Crystal record: MoReS3Se (Pm)

The starting structure is that of MoS2 (P6_3/mmc), with 1/4 of the S replaced by Se and 1/2 of the Mo replaced by Re in one ordered arrangement.

Structure relaxed by PBE+D3(BJ) in the program VASP.

Computing times, on virtual CPUs of a shared server
Method | k-points | One run
PBE+D3(BJ) (VASP) | 6×11×3 | 5.2 min on 2 CPUs
One run is the wall time to compute the 12-atom cell from scratch, at fixed geometry with those k-points, plus any analysis of its bands, orbitals and charges, which differs between methods.

The density of states is a broadened average over interpolated bands, and can be 20% or more from the value at the Fermi level itself. The formation energy's elemental references include the S8 molecule.

Monoclinic, Pm (No. 6), with a = 5.479 Å, b = 3.143 Å, c = 12.264 Å, β = 90.5°
S 1a (0.167, 0, 0.6143), 1b (0.332, 1/2, 0.3880), 1b (0.329, 1/2, 0.1224), 1b (0.667, 1/2, 0.6211), 1a (0.833, 0, 0.3763), 1b (0.672, 1/2, 0.8687)
Se 1a (0.173, 0, 0.8928), 1a (0.829, 0, 0.1158)
Mo 1a (0.183, 0, 0.2550), 1b (0.321, 1/2, 0.7446)
Re 1b (0.644, 1/2, 0.2561), 1a (0.851, 0, 0.7448)

Property | PBE+D3(BJ)
Formation energy (eV/atom) | −0.634
Volume per atom (Å³) | 17.60
Density of states within 0.4 eV of E_F (states/eV per atom) | 0.41

It has no band gap in PBE+D3(BJ), and the states at the Fermi level are mainly Re d and Mo d.